Relaxed structures: HfZr2NbSe8

In HfZr2NbSe8 at 4 GPa, every Nb atom was replaced by Si, Ge or Ta. Each began in the structure of HfZr2NbSe8, and the atoms and the lattice relaxed at 4 GPa within its symmetry.

HfZr2SiSe8 (R3m), at 4 GPa, relaxed in PBEsol (VASP):
{"group": "R3m", "cell": {"a": 4.868, "c": 35.049}, "sites": [["Hf", "3a", 0, 0, 0.7494], ["Se", "3a", 0, 0, 0.0739], ["Se", "3a", 0, 0, 0.1743], ["Se", "3a", 0, 0, 0.326], ["Se", "3a", 0, 0, 0.4237], ["Se", "3a", 0, 0, 0.5751], ["Se", "3a", 0, 0, 0.6746], ["Se", "3a", 0, 0, 0.8246], ["Se", "3a", 0, 0, 0.9274], ["Si", "3a", 0, 0, 0.0004], ["Zr", "3a", 0, 0, 0.2507], ["Zr", "3a", 0, 0, 0.4999]]}

HfZr2GeSe8 (R3m), at 4 GPa, relaxed in PBEsol (VASP):
{"group": "R3m", "cell": {"a": 4.888, "c": 35.427}, "sites": [["Ge", "3a", 0, 0, 0.9997], ["Hf", "3a", 0, 0, 0.25], ["Se", "3a", 0, 0, 0.0765], ["Se", "3a", 0, 0, 0.175], ["Se", "3a", 0, 0, 0.3227], ["Se", "3a", 0, 0, 0.4252], ["Se", "3a", 0, 0, 0.5758], ["Se", "3a", 0, 0, 0.6765], ["Se", "3a", 0, 0, 0.8259], ["Se", "3a", 0, 0, 0.9229], ["Zr", "3a", 0, 0, 0.5001], ["Zr", "3a", 0, 0, 0.7498]]}

HfZr2TaSe8 (R3m), at 4 GPa, relaxed in PBEsol (VASP):
{"group": "R3m", "cell": {"a": 4.853, "c": 34.718}, "sites": [["Hf", "3a", 0, 0, 0.7474], ["Se", "3a", 0, 0, 0.0731], ["Se", "3a", 0, 0, 0.1758], ["Se", "3a", 0, 0, 0.3302], ["Se", "3a", 0, 0, 0.4239], ["Se", "3a", 0, 0, 0.5765], ["Se", "3a", 0, 0, 0.6712], ["Se", "3a", 0, 0, 0.8231], ["Se", "3a", 0, 0, 0.9256], ["Ta", "3a", 0, 0, 0.9986], ["Zr", "3a", 0, 0, 0.2536], ["Zr", "3a", 0, 0, 0.5011]]}
